Relaxed structures from a DFT study of Sb on Ce's site in CeO2 (Fm-3m)

They can include metastable forms and reference structures, such as a clean host or a free molecule. Learned potentials proposed many of the starting structures, and made any amorphous part.

A periodic cell (Ce19O40Sb, charge +1), relaxed in r2SCAN:
60
Lattice="-2.7188 5.4377 8.1565 8.1565 5.4377 2.7188 -8.1565 5.4377 -2.7188" pbc="T T T"
O -7.03 6.546 -1.587
O -4.172 6.804 -1.346
Ce -5.439 5.39 0.001
Ce -2.742 8.137 -0.047
Ce -2.706 2.718 0.051
O -1.132 9.768 1.14
O 4.041 4.081 1.35
O -6.793 6.826 1.271
O -1.352 6.921 1.338
O 1.342 3.955 1.351
O -4.076 4.061 1.353
O -1.362 4.181 1.395
O 1.395 6.697 1.363
O -4.082 6.774 1.395
O -3.989 9.488 1.361
O 1.473 9.378 1.454
Ce -0.046 2.737 2.741
Ce 2.734 5.403 2.72
Ce -2.722 5.475 2.736
Ce -5.438 8.159 2.72
Ce 0.05 8.158 2.705
Ce -2.72 10.928 2.72
O -1.35 6.793 4.034
O -1.371 9.509 3.988
O 1.393 4.105 4.083
O 1.35 6.817 4.078
O 4.041 6.772 4.073
O -6.882 9.487 4.077
O -4.109 9.542 4.075
O 1.358 9.54 4.113
O -1.366 12.233 4.125
O -4.067 12.253 4.082
O -1.347 4.071 4.168
O -4.08 6.826 4.167
O 6.693 6.942 4.197
O -9.731 9.758 4.302
Ce 0.006 5.487 5.44
Ce -2.67 8.177 5.415
Ce 2.721 8.154 5.44
Ce -5.453 10.841 5.435
Ce 0.003 10.91 5.421
Ce -2.766 13.595 5.452
O -1.265 6.929 6.685
O 1.395 6.774 6.803
O -4.057 9.4 6.805
O -6.753 9.519 6.808
O 1.358 9.497 6.805
O 4.082 9.541 6.769
O -1.354 9.613 6.762
O -4.115 12.143 6.794
O 1.365 12.208 6.763
O -1.367 12.353 6.816
O -3.851 6.559 7.026
Ce -0.015 8.153 8.109
Ce 2.719 10.829 8.154
Ce -2.716 10.876 8.156
Ce 0.025 13.573 8.203
O 3.984 9.398 9.436
O 1.452 12.241 9.503
Sb 5.439 10.868 10.866

A periodic cell (Ce19O40Sb, charge -1), relaxed in r2SCAN:
60
Lattice="-2.7188 5.4377 8.1565 8.1565 5.4377 2.7188 -8.1565 5.4377 -2.7188" pbc="T T T"
O -6.729 6.868 -1.291
Ce -2.704 2.72 0.016
Ce -5.442 5.447 -0.005
Ce 0.007 5.447 0.004
Ce -2.714 8.16 0.013
O -4.072 4.083 1.376
O -1.353 4.095 1.363
O 1.364 4.112 1.36
O 4.089 4.077 1.372
O -6.795 6.797 1.395
O -4.076 6.809 1.364
O -1.359 6.804 1.362
O 1.363 6.805 1.366
O 4.08 6.798 1.374
O -4.07 9.523 1.371
O -1.352 9.521 1.354
O 1.393 9.5 1.39
Ce 0.015 2.714 2.712
Ce -2.714 5.443 2.724
Ce 2.724 5.443 2.728
Ce -5.432 8.163 2.73
Ce 0.015 8.174 2.716
Ce -2.7 10.889 2.718
O -1.356 4.085 4.081
O 1.374 4.079 4.083
O -4.074 6.8 4.082
O -1.356 6.801 4.073
O 1.367 6.803 4.084
O 4.075 6.802 4.087
O 6.775 6.83 4.107
O -9.522 9.521 4.082
O -6.794 9.527 4.082
O -4.074 9.521 4.086
O -1.349 9.522 4.078
O 1.366 9.52 4.095
O -4.067 12.243 4.082
O -1.348 12.238 4.094
Ce -0.002 5.452 5.45
Ce 2.724 8.163 5.446
Ce -5.427 10.88 5.443
Ce 0.008 10.88 5.449
Ce -2.7 13.599 5.439
Ce -2.702 8.156 5.45
O -4.075 6.796 6.801
O -1.328 6.828 6.774
O 1.375 6.803 6.802
O -6.779 9.52 6.801
O -4.067 9.522 6.803
O -1.355 9.53 6.801
O 1.368 9.527 6.805
O 4.081 9.521 6.814
O -6.764 12.231 6.798
O -4.063 12.25 6.798
O -1.348 12.243 6.804
O 1.369 12.246 6.816
Ce -0.006 8.149 8.17
Ce 2.719 10.891 8.163
Ce -0.001 13.615 8.174
O 4.102 9.541 9.541
Sb 5.375 10.818 10.813

A periodic cell (Ce19O40Sb, atomic moments summing to 0.9 μB), relaxed in r2SCAN:
60
Lattice="-2.7188 5.4377 8.1565 8.1565 5.4377 2.7188 -8.1565 5.4377 -2.7188" pbc="T T T"
O -7.035 6.549 -1.586
O -4.18 6.803 -1.347
Ce -5.438 5.389 -0.005
Ce -2.737 8.148 -0.038
Ce -2.71 2.717 0.053
O -1.141 9.764 1.158
O -6.788 6.822 1.265
O -1.353 6.921 1.349
O 1.356 3.954 1.354
O -4.076 4.06 1.365
O 4.053 4.078 1.351
O -1.363 4.173 1.399
O 1.401 6.707 1.365
O -4.08 6.775 1.402
O 1.45 9.395 1.431
O -3.987 9.493 1.367
Ce -0.045 2.728 2.734
Ce 2.737 5.41 2.722
Ce -2.725 5.468 2.736
Ce -5.435 8.157 2.717
Ce 0.051 8.163 2.709
Ce -2.716 10.927 2.725
O -1.353 6.794 4.038
O -1.37 9.508 3.987
O 1.402 4.101 4.081
O 1.359 6.817 4.075
O 4.043 6.776 4.078
O -6.879 9.489 4.07
O -4.118 9.54 4.077
O 1.36 9.536 4.104
O -1.362 12.231 4.122
O -4.076 12.255 4.081
O -1.35 4.071 4.17
O -4.085 6.823 4.173
O 6.697 6.931 4.184
O -9.707 9.744 4.291
Ce 0.003 5.486 5.431
Ce -2.675 8.17 5.42
Ce 2.719 8.156 5.439
Ce -5.453 10.85 5.435
Ce 0.005 10.9 5.421
Ce -2.763 13.599 5.449
O -1.285 6.902 6.703
O 1.39 6.776 6.798
O -4.07 9.407 6.8
O -6.76 9.52 6.804
O 1.356 9.496 6.795
O 4.077 9.534 6.781
O -1.354 9.598 6.757
O -4.122 12.163 6.791
O 1.365 12.212 6.753
O -1.363 12.348 6.807
O -3.861 6.579 7.023
Ce -0.013 8.146 8.104
Sb -2.724 16.291 8.134
Ce 2.716 10.831 8.16
Ce -2.718 10.877 8.155
Ce 0.023 13.579 8.2
O 4.026 9.436 9.47
O 1.456 12.24 9.505

A periodic cell (Ce19O40Sb, charge +1), relaxed in r2SCAN:
60
Lattice="-2.7188 5.4377 8.1565 8.1565 5.4377 2.7188 -8.1565 5.4377 -2.7188" pbc="T T T"
O -6.852 6.839 -1.436
O -4.195 4.054 -1.332
O -4.103 6.779 -1.336
Sb 0.008 0.172 0.003
Ce -2.748 2.717 -0.018
Ce -5.448 5.449 -0.013
Ce 0.01 5.394 0.003
Ce -2.694 8.133 0.068
O 1.065 9.723 1.054
O -1.34 3.915 1.323
O -6.778 6.758 1.323
O -4.147 9.528 1.342
O -4.072 4.085 1.401
O 1.426 4.118 1.377
O -1.331 6.642 1.37
O -4.063 6.79 1.383
O 1.385 6.878 1.358
O -1.56 9.263 1.586
Ce 0.025 2.703 2.721
Ce -2.715 5.396 2.735
Ce 2.741 5.45 2.721
Ce -5.429 8.139 2.72
Ce -0.037 8.114 2.721
Ce -2.732 10.8 2.749
O -9.292 9.259 3.853
O -1.369 4.081 3.991
O 6.918 6.487 3.97
O 1.383 9.475 3.963
O -1.35 12.236 4.036
O 1.345 4.028 4.079
O -4.079 6.757 4.116
O -1.349 6.8 4.127
O 1.398 6.753 4.081
O 4.138 6.815 4.081
O -6.709 9.529 4.099
O -4.044 9.467 4.079
O -4.097 12.191 4.079
O -1.331 9.518 4.167
Ce 0.033 5.36 5.407
Ce -2.728 8.14 5.436
Ce 2.726 8.132 5.438
Ce 0.02 10.833 5.426
Ce -5.44 10.887 5.438
Ce -2.66 13.553 5.437
O 1.316 6.814 6.799
O -1.36 9.349 6.835
O 1.373 9.521 6.759
O -4.125 9.557 6.782
O -1.37 12.076 6.789
O 1.364 12.228 6.777
O -4.085 12.316 6.802
O -1.464 6.482 6.908
O -4.004 6.837 6.876
O 4.074 9.474 6.913
Ce -0.004 13.567 8.092
Ce 0.05 8.157 8.179
Ce 2.745 10.886 8.173
O 1.497 9.49 9.493
O 1.402 12.217 9.496
O 4.394 9.723 9.822

A periodic cell (Ce19O40Sb, charge +1), relaxed in r2SCAN:
60
Lattice="-2.7188 5.4377 8.1565 8.1565 5.4377 2.7188 -8.1565 5.4377 -2.7188" pbc="T T T"
Sb -8.07 5.404 -2.666
O -4.162 4.059 -1.346
O -6.742 6.817 -1.328
O -4.054 6.782 -1.348
Ce -2.743 2.725 -0.046
Ce 0 5.43 0.005
Ce -5.424 5.463 0.023
Ce -2.706 8.16 0.057
O 1.163 9.678 1.194
O -4.075 6.806 1.349
O -1.348 3.939 1.362
O -4.082 4.093 1.404
O 1.397 4.114 1.369
O -1.365 6.687 1.396
O -6.797 6.761 1.374
O 4.001 6.769 1.37
O 1.334 6.866 1.354
O -4.104 9.527 1.362
O -1.432 9.37 1.486
Ce 0.046 2.695 2.709
Ce -2.719 5.398 2.738
Ce 2.731 5.447 2.733
Ce -5.441 8.144 2.718
Ce -2.726 10.82 2.72
Ce -0.043 8.107 2.757
O 7.003 6.533 3.799
O -4.066 6.752 4.016
O -9.453 9.417 4.043
O 1.364 9.472 4.012
O -1.37 12.23 3.974
O 1.35 4.043 4.075
O -1.352 4.063 4.066
O 1.397 6.757 4.092
O 4.163 6.817 4.094
O -6.775 9.524 4.082
O -4.082 9.487 4.085
O -1.365 9.511 4.128
O -4.119 12.204 4.088
O -1.345 6.788 4.171
Ce 0.002 5.375 5.44
Ce 2.719 8.142 5.448
Ce -2.779 8.156 5.449
Ce 0.009 10.832 5.43
Ce -5.455 10.9 5.437
Ce -2.676 13.575 5.429
O -4.283 7.025 6.612
O 1.257 6.809 6.803
O -1.36 9.402 6.819
O 1.363 9.523 6.767
O -4.104 9.653 6.812
O -1.354 12.144 6.756
O 1.362 12.239 6.803
O -4.065 12.386 6.813
O 4.079 9.476 6.899
O -1.633 6.566 6.988
Ce -0.003 13.568 8.114
Ce 0.022 8.166 8.196
Ce 2.715 10.921 8.162
O 1.45 9.492 9.508
O 4.301 9.829 9.767

A periodic cell (Ce19O40Sb, charge -1), relaxed in r2SCAN:
60
Lattice="-2.7188 5.4377 8.1565 8.1565 5.4377 2.7188 -8.1565 5.4377 -2.7188" pbc="T T T"
O -6.793 6.8 -1.357
Sb 0.016 0.016 0.013
Ce -2.71 2.711 -0.001
Ce -5.439 5.438 -0.007
Ce 0 5.439 0.001
Ce -2.709 8.168 -0.001
O -4.078 4.076 1.359
O -1.36 4.083 1.358
O 1.358 4.079 1.362
O 4.071 4.082 1.365
O -6.793 6.797 1.361
O -4.077 6.8 1.361
O -1.359 6.795 1.358
O 1.358 6.794 1.361
O 4.074 6.797 1.364
O -4.084 9.519 1.362
O -1.371 9.505 1.375
O 1.372 9.508 1.37
Ce -0.003 2.712 2.714
Ce -2.719 5.44 2.716
Ce 2.717 5.439 2.721
Ce -5.436 8.158 2.72
Ce 0 8.165 2.711
Ce -2.708 10.873 2.715
O -1.363 4.082 4.073
O 1.359 4.077 4.08
O -4.078 6.796 4.074
O -1.362 6.796 4.076
O 1.362 6.8 4.079
O 4.077 6.796 4.081
O 6.792 6.809 4.089
O -9.501 9.505 4.068
O -6.79 9.519 4.077
O -4.077 9.515 4.078
O -1.354 9.519 4.086
O 1.363 9.52 4.084
O -4.079 12.237 4.078
O -1.355 12.234 4.085
Ce -0.007 5.438 5.443
Ce -2.717 8.15 5.447
Ce 2.72 8.157 5.438
Ce -5.434 10.876 5.437
Ce 0.002 10.877 5.441
Ce -2.72 13.606 5.447
O -4.089 6.808 6.788
O -1.352 6.806 6.79
O 1.364 6.796 6.796
O -6.79 9.519 6.794
O -4.075 9.519 6.797
O -1.356 9.519 6.801
O 1.361 9.514 6.797
O 4.078 9.519 6.789
O -6.793 12.236 6.793
O -4.076 12.229 6.798
O -1.358 12.232 6.801
O 1.36 12.238 6.795
Ce -0.005 8.15 8.157
Ce 2.727 10.874 8.168
Ce -0.006 13.602 8.156
O 4.061 9.496 9.498

A periodic cell (Ce38O78Sb, charge +1), relaxed in r2SCAN:
117
Lattice="-8.1565 5.4377 8.1565 -8.1565 -8.1565 5.4377 8.1565 5.4377 8.1565" pbc="T T T"
O -1.587 -1.574 1.587
Ce -2.747 -0.061 2.749
O -1.356 1.369 4.026
O -4.089 -4.091 4.1
O -4.088 -1.395 4.085
O -4.079 1.326 4.08
O 1.377 1.373 4.054
O -1.352 -1.35 4.181
Ce -5.44 -0.026 5.439
Ce -0.001 0.001 5.432
Ce -2.698 2.703 5.426
Ce 2.751 2.724 5.449
Ce -5.418 -5.432 5.458
Ce -2.719 -2.729 5.466
O -6.569 3.865 6.571
O -6.856 -6.757 6.735
O -6.781 -4.074 6.808
O -4.068 -4.089 6.815
O -6.804 -1.396 6.794
O -4.077 -1.363 6.806
O -6.812 1.273 6.809
O -4.086 1.358 6.783
O -1.359 1.35 6.77
O 1.357 1.358 6.784
O -3.976 4.088 6.797
O -1.299 4.078 6.794
O 1.433 4.077 6.804
O 4.21 4.078 6.797
O -1.351 -1.362 6.851
Ce -5.442 2.709 8.097
Ce 0 2.723 8.147
Ce -8.13 -5.427 8.177
Ce -5.429 -2.715 8.167
Ce -8.161 -0.014 8.157
Ce -2.727 0.004 8.158
Ce 2.724 5.438 8.162
O -7.103 4.29 9.212
O -9.501 -4.085 9.512
O -6.785 -4.07 9.526
O -4.065 -4.066 9.53
O -9.513 -1.399 9.517
O -4.068 -1.357 9.531
O -6.791 -1.322 9.515
O -9.506 1.272 9.514
O -6.792 1.449 9.521
O -4.073 1.357 9.502
O -1.355 1.357 9.504
O 1.357 1.364 9.504
O -4.211 4.082 9.521
O -1.427 4.079 9.512
O 1.302 4.077 9.517
O 3.975 4.079 9.511
O -1.359 -1.354 9.557
Ce -8.146 -2.719 10.878
Ce -2.698 -2.686 10.901
Ce -10.89 -0.024 10.879
Ce -5.447 0.023 10.865
Ce -0.02 0.01 10.855
Ce -8.216 2.712 10.872
Ce -2.743 2.73 10.865
Ce 2.704 2.696 10.876
Ce -0.015 5.43 10.874
Ce -5.458 5.469 10.859
O -6.791 4.081 12.121
O -12.287 -1.357 12.229
O -9.534 -1.364 12.235
O -6.794 -1.36 12.237
O -4.055 -1.345 12.233
O 1.351 1.254 12.229
O -6.816 1.354 12.225
O -4.093 1.369 12.223
O -1.382 1.38 12.218
O 1.347 4.025 12.235
O -4.082 4.1 12.225
O -1.365 4.079 12.236
O -4.074 6.808 12.239
O -1.352 6.789 12.229
O 1.367 6.776 12.241
O -1.296 -1.311 12.302
O -9.535 1.356 12.251
Ce -10.878 -2.721 13.589
Sb 0.001 -2.527 13.596
Ce -8.15 -0.001 13.599
Ce -2.735 0.012 13.575
Ce -5.444 2.721 13.572
Ce -0.003 2.7 13.594
Ce -2.724 5.445 13.594
Ce 0.059 8.142 13.6
O -1.247 -1.628 14.845
O -6.792 1.359 14.917
O -4.076 1.368 14.932
O -6.797 4.076 14.928
O -4.079 4.079 14.944
O -1.358 4.064 14.945
O -1.369 6.869 14.948
O -12.252 -1.356 14.966
O -9.518 -1.361 14.953
O -6.776 -1.368 14.953
O -4.025 -1.347 14.956
O -1.358 1.268 14.954
O -9.505 1.356 15.008
O -4.086 6.793 14.968
O -1.051 9.727 15.261
Ce -10.861 0.001 16.344
Ce -5.428 -0.016 16.293
Ce -8.145 2.713 16.32
Ce -2.714 2.712 16.306
Ce -5.429 5.433 16.306
Ce -2.709 8.145 16.373
O -6.797 1.362 17.581
O -4.063 1.328 17.655
O -6.787 4.091 17.704
O -4.065 4.052 17.652
O -4.078 6.788 17.692
O -9.519 1.356 17.801
Ce -5.41 2.66 19.001
O -6.908 3.803 20.496

A periodic cell (Ce38O78Sb, charge -1), relaxed in r2SCAN:
117
Lattice="-8.1565 5.4377 8.1565 -8.1565 -8.1565 5.4377 8.1565 5.4377 8.1565" pbc="T T T"
O -1.351 -1.35 1.34
Ce -2.702 0.012 2.708
O -4.075 -4.075 4.077
O -4.077 -1.356 4.082
O -1.358 -1.358 4.072
O -4.075 1.367 4.078
O -1.358 1.359 4.09
O 1.357 1.355 4.105
Ce -5.451 -5.452 5.449
Ce -2.721 -2.719 5.432
Ce -5.431 0.007 5.439
Ce 0.004 0.004 5.437
Ce -2.719 2.723 5.436
Ce 2.719 2.717 5.434
O -4.076 -4.075 6.804
O -6.8 -4.05 6.794
O -4.076 -1.357 6.798
O -1.36 -1.357 6.796
O -6.796 -1.344 6.799
O -6.795 1.367 6.793
O -4.075 1.362 6.797
O -1.358 1.362 6.804
O 1.361 1.362 6.813
O -6.816 4.089 6.803
O -4.082 4.082 6.799
O -1.357 4.079 6.8
O 1.364 4.078 6.8
O 4.086 4.077 6.796
O -6.736 -6.734 6.86
Ce -8.146 -5.451 8.142
Ce -5.44 -2.721 8.152
Ce -8.154 0.008 8.156
Ce -2.717 0.008 8.16
Ce -5.447 2.737 8.166
Ce 0.003 2.716 8.165
Ce 2.724 5.441 8.16
O -9.517 -4.075 9.519
O -6.79 -4.078 9.519
O -4.076 -4.072 9.516
O -9.514 -1.357 9.517
O -6.796 -1.362 9.516
O -4.08 -1.353 9.515
O -1.363 -1.357 9.515
O -9.517 1.361 9.516
O -6.799 1.35 9.514
O -4.077 1.362 9.521
O -1.359 1.363 9.52
O 1.366 1.361 9.524
O -6.773 4.056 9.538
O -4.066 4.081 9.515
O -1.351 4.08 9.519
O 1.364 4.08 9.519
O 4.081 4.078 9.516
Ce -8.154 -2.723 10.87
Ce -2.715 -2.709 10.878
Ce -10.875 0.003 10.883
Ce -5.436 0.007 10.877
Ce 0.01 -0.01 10.893
Ce -8.146 2.736 10.864
Ce -2.72 2.719 10.879
Ce 2.723 2.72 10.884
Ce -5.451 5.449 10.861
Ce 0.004 5.441 10.873
O -12.222 -1.359 12.237
O -9.506 -1.359 12.233
O -6.793 -1.36 12.233
O -4.077 -1.359 12.231
O -1.352 -1.377 12.243
O -9.514 1.36 12.238
O -6.79 1.36 12.234
O -4.076 1.361 12.237
O -1.357 1.356 12.237
O 1.358 1.373 12.239
O -6.798 4.08 12.244
O -4.075 4.078 12.236
O -1.358 4.081 12.236
O 1.362 4.089 12.236
O -4.076 6.806 12.237
O -1.356 6.797 12.23
O 1.364 6.803 12.232
Ce -10.874 -2.715 13.597
Ce -8.152 0.004 13.591
Ce -2.702 -0.009 13.605
Ce -5.434 2.723 13.59
Ce 0.003 2.72 13.597
Ce -2.723 5.442 13.59
Ce 0.009 8.162 13.598
O -1.363 6.81 14.95
O -12.207 -1.363 14.951
O -9.503 -1.355 14.953
O -6.795 -1.355 14.952
O -4.087 -1.359 14.951
O -1.381 -1.335 14.976
O -9.513 1.362 14.956
O -6.796 1.363 14.953
O -4.076 1.362 14.959
O -1.358 1.374 14.954
O -6.795 4.079 14.954
O -4.077 4.08 14.955
O -1.359 4.091 14.954
O -4.08 6.796 14.955
O -1.335 9.542 14.976
Sb -0.079 10.801 16.234
Ce -10.879 0 16.311
Ce -5.43 0.005 16.313
Ce -8.155 2.724 16.316
Ce -2.717 2.718 16.317
Ce -5.439 5.437 16.317
Ce -2.715 8.161 16.322
O -9.517 1.359 17.679
O -6.797 1.36 17.671
O -4.078 1.364 17.675
O -6.799 4.078 17.664
O -4.076 4.086 17.674
O -4.077 6.799 17.676
Ce -5.447 2.731 19.049
O -6.773 4.104 20.368

A periodic cell (Ce38O78Sb, charge +1), relaxed in r2SCAN:
117
Lattice="-8.1565 5.4377 8.1565 -8.1565 -8.1565 5.4377 8.1565 5.4377 8.1565" pbc="T T T"
O -1.488 -1.509 1.506
Ce -2.728 -0.06 2.715
O -1.35 1.359 3.958
O -4.087 -4.092 4.102
O -4.08 -1.386 4.074
O -1.356 -1.361 4.13
O -4.071 1.333 4.072
O 1.378 1.371 4.089
Ce -5.435 -0.018 5.426
Ce 0.006 -0.004 5.427
Ce -2.7 2.709 5.409
Ce -5.433 -5.428 5.478
Ce -2.722 -2.727 5.458
Ce 2.744 2.731 5.457
O -1.352 1.358 6.742
O -6.749 -6.792 6.82
O -6.794 -4.076 6.802
O -4.081 -4.081 6.817
O -6.804 -1.369 6.8
O -4.08 -1.361 6.799
O -1.352 -1.358 6.789
O -6.793 1.327 6.796
O -4.076 1.357 6.775
O 1.362 1.359 6.798
O -6.701 4.017 6.752
O -4.027 4.069 6.784
O -1.329 4.078 6.796
O 1.408 4.08 6.797
O 4.183 4.072 6.8
Ce -2.719 0.004 8.136
Ce -5.424 2.698 8.113
Ce 0.001 2.724 8.145
Ce -8.114 -5.437 8.153
Ce -5.435 -2.709 8.168
Ce -8.16 0.002 8.162
Sb -8.055 5.438 8.197
Ce -2.732 5.435 8.159
Ce 2.718 5.438 8.159
O -7.019 4.234 9.345
O -1.347 -1.364 9.443
O -9.501 -4.089 9.512
O -6.793 -4.07 9.515
O -4.076 -4.055 9.524
O -9.516 -1.387 9.515
O -6.802 -1.327 9.514
O -4.077 -1.336 9.521
O -9.525 1.29 9.528
O -6.802 1.433 9.523
O -4.085 1.369 9.49
O -1.376 1.367 9.496
O 1.344 1.365 9.505
O -4.18 4.083 9.52
O -1.413 4.083 9.512
O 1.318 4.079 9.516
O 4.016 4.07 9.516
Ce -8.165 -2.717 10.876
Ce -2.724 -2.653 10.879
Ce -10.902 -0.025 10.885
Ce -5.462 0.02 10.869
Ce -0.059 0.019 10.853
Ce -8.213 2.695 10.899
Ce -2.742 2.742 10.869
Ce 2.696 2.694 10.882
Ce -0.008 5.437 10.879
Ce -5.424 5.474 10.897
O -1.555 -1.146 12.039
O -12.355 -1.368 12.239
O -9.582 -1.368 12.242
O -6.853 -1.361 12.239
O -4.169 -1.358 12.244
O 1.358 1.272 12.23
O -6.814 1.354 12.245
O -4.09 1.371 12.211
O -1.361 1.453 12.232
O 1.353 4.039 12.236
O -6.789 4.076 12.168
O -4.072 4.104 12.243
O -1.361 4.116 12.238
O -1.341 6.811 12.242
O 1.368 6.788 12.238
O -9.534 1.349 12.258
O -4.064 6.816 12.255
Ce -2.732 0.009 13.534
Ce -8.159 -0.006 13.607
Ce -5.44 2.725 13.59
Ce -0.004 2.717 13.592
Ce -2.711 5.455 13.606
Ce 0.051 8.163 13.602
O -1.158 -1.608 14.672
O -6.796 1.36 14.95
O -4.081 1.368 14.929
O -12.205 -1.352 14.973
O -9.496 -1.36 14.959
O -6.757 -1.362 14.955
O -3.986 -1.353 14.957
O -1.361 1.271 14.956
O -9.513 1.36 15.007
O -6.797 4.079 14.953
O -4.076 4.08 14.956
O -1.357 4.083 14.954
O -4.078 6.793 14.98
O -1.358 6.904 14.961
O -1.122 9.813 15.222
Ce -10.857 0.012 16.346
Ce -5.414 -0.014 16.297
Ce -8.151 2.721 16.32
Ce -2.715 2.707 16.307
Ce -5.438 5.433 16.319
Ce -2.722 8.158 16.374
O -4.068 1.338 17.657
O -6.784 1.351 17.652
O -6.785 4.082 17.742
O -4.072 4.052 17.668
O -4.088 6.786 17.697
O -9.511 1.359 17.79
Ce -5.433 2.671 19.018
O -7.065 3.884 20.557

A periodic cell (Ce38O78Sb, charge +1), relaxed in r2SCAN:
117
Lattice="-8.1565 5.4377 8.1565 -8.1565 -8.1565 5.4377 8.1565 5.4377 8.1565" pbc="T T T"
O -1.129 -1.12 1.144
Ce -2.731 0.059 2.733
O -1.364 -1.36 3.994
O 1.353 1.362 3.971
O -4.068 -4.062 4.052
O -4.084 -1.33 4.085
O -4.091 1.387 4.094
O -1.371 1.368 4.137
Ce -5.431 -5.426 5.379
Ce -2.716 -2.71 5.427
Ce -5.444 0.012 5.444
Ce -0.006 0.001 5.432
Ce 2.698 2.708 5.406
Ce -2.744 2.732 5.461
O -7.043 -7.033 6.559
O 1.352 1.36 6.748
O -6.794 -4.166 6.793
O -4.076 -4.072 6.768
O -6.799 -1.359 6.797
O -4.08 -1.36 6.796
O -1.36 -1.359 6.799
O -6.794 1.445 6.798
O -4.076 1.352 6.824
O -1.363 1.358 6.818
O -4.179 4.075 6.799
O -1.409 4.083 6.8
O 1.326 4.079 6.793
O 4.026 4.077 6.782
O -7.014 4.303 7.023
Ce -5.443 -2.731 8.147
Ce -0.004 2.722 8.149
Ce -8.215 -5.426 8.164
Ce -8.153 0.006 8.157
Ce -2.716 -0.008 8.167
Ce -5.424 2.705 8.212
O -9.53 -4.061 9.518
O -6.815 -4.08 9.515
O -4.091 -4.102 9.498
O -6.795 -1.381 9.514
O -4.083 -1.388 9.509
O -9.511 -1.31 9.514
O -6.785 1.298 9.524
O -4.066 1.342 9.541
O -1.342 1.36 9.517
O 1.375 1.366 9.498
O -9.509 1.467 9.515
O -4.016 4.068 9.518
O -1.321 4.077 9.514
O 1.411 4.083 9.51
O 4.186 4.083 9.515
O -1.364 -1.359 9.602
O -6.675 3.949 9.629
Ce -2.729 -2.771 10.861
Ce -8.153 -2.711 10.876
Ce -10.852 0.031 10.865
Ce -5.412 -0.025 10.886
Ce 0.056 0.014 10.862
Ce -8.1 2.709 10.887
Ce -2.697 2.69 10.885
Ce 2.744 2.746 10.863
Ce -5.433 5.38 10.878
Ce 0.004 5.431 10.872
O -9.478 -1.357 12.234
O -6.745 -1.362 12.239
O -3.97 -1.363 12.233
O -12.174 -1.347 12.23
O -1.352 1.26 12.232
O -9.5 1.361 12.234
O -6.784 1.355 12.249
O 1.37 1.418 12.223
O -1.356 4.034 12.235
O -4.08 4.053 12.229
O 1.361 4.1 12.235
O -4.086 6.771 12.221
O -1.373 6.782 12.229
O 1.341 6.801 12.235
O -4.073 1.35 12.263
O -6.8 4.078 12.278
O -1.13 -1.579 12.466
Ce -10.882 -2.719 13.592
Ce -5.432 -2.718 13.593
Ce -8.162 -0.002 13.6
Ce -5.438 2.71 13.612
Ce 0.003 2.717 13.592
Ce -2.724 5.42 13.582
Ce -0.053 8.145 13.584
Ce -2.728 0.012 13.653
O -12.346 -1.357 14.947
O -9.572 -1.363 14.949
O -9.519 1.361 14.936
O -4.079 6.801 14.927
O -1.361 6.759 14.949
O -1.457 9.422 14.852
O -6.839 -1.359 14.954
O -4.147 -1.357 14.963
O -6.805 1.361 14.999
O -4.08 1.359 14.978
O -1.359 1.415 14.955
O -6.804 4.079 14.952
O -4.08 4.08 14.952
O -1.354 4.085 14.952
O -1.498 -1.23 15.086
Ce -10.903 -0.011 16.288
Ce -5.462 0.011 16.34
Ce -8.162 2.719 16.317
Ce -2.722 2.741 16.322
Ce -5.436 5.449 16.292
Ce -2.728 8.15 16.256
Sb -0.006 10.862 16.297
O -9.53 1.35 17.625
O -6.798 4.08 17.625
O -4.07 6.81 17.644
O -4.086 1.389 17.683
O -4.078 4.108 17.674
O -6.805 1.358 17.773
Ce -5.425 2.776 19.023
O -6.676 4.201 20.27
